Computed properties of Ti3NbC3 (Cmcm)

Ti3NbC3 was built from Ti3VC3 (Cmcm) by replacing V by Nb.

Our DFT code relaxed the cell in r2SCAN, with our DFT code's soft PAW datasets, plane waves to 500 eV, Gaussian smearing of 0.1 eV. A copy was also relaxed with the hybrid HSE06 (our DFT code) and PBEsol (our DFT code).

Computing times, on virtual CPUs of a shared AMD EPYC server
Method | k-points | One run
r2SCAN (our DFT code) | 5×5×7 | 50 s on 1 CPU
PBEsol (our DFT code) | 5×5×7 | 30 s on 1 CPU
revTPSS (VASP) | 5×5×7 | not given
HISS (our DFT code) | 5×5×7 | 89 s on 4 CPUs
HSE06 (our DFT code) | 5×5×7 | 76 s on 4 CPUs
One run is the wall time to compute the 14-atom cell from scratch, at fixed geometry with those k-points, plus any analysis of its bands, orbitals and charges, which differs between methods.

The formation energy's elemental references include diamond-cubic C. HSE06 tends to make a metal's bands too wide and its moments too large, so a GGA is often nearer to measurement. The density of states is a broadened average over interpolated bands, and can be 20% or more from the value at the Fermi level itself.

The crystal is orthorhombic (Cmcm). Its primitive cell in extended XYZ format, in Å:
14
Lattice="4.3773 -4.3182 0 4.3773 4.3182 0 0 0 4.3228" pbc="T T T"
C 4.377 3.219 3.242
C 4.377 -3.219 1.081
C 6.57 1.085 3.242
C 2.184 -1.085 1.081
C 6.57 -1.085 1.081
C 2.184 1.085 3.242
Ti 4.377 -3.303 3.242
Ti 4.377 3.303 1.081
Ti 6.67 -1.085 3.242
Ti 2.084 1.085 1.081
Ti 6.67 1.085 1.081
Ti 2.084 -1.085 3.242
Nb 4.377 1.053 3.242
Nb 4.377 -1.053 1.081

Formation energy (eV/atom): r2SCAN gives −0.892, HSE06 gives −0.886, PBEsol gives −0.801
Volume per atom (Å³): r2SCAN gives 11.67, HSE06 gives 11.48, PBEsol gives 11.41
Bulk modulus (GPa): r2SCAN gives 229, PBEsol gives 232
Density of states within 0.4 eV of E_F (states/eV per atom): r2SCAN gives 0.36, HSE06 gives 0.29, PBEsol gives 0.38
Shear modulus (GPa): r2SCAN gives 142, PBEsol gives 142

It has no band gap in r2SCAN, and the states at the Fermi level are mainly Ti d and Nb d. It has none in HISS or HSE06 either.

At 0 K, PBEsol finds no imaginary vibration at the zone centre.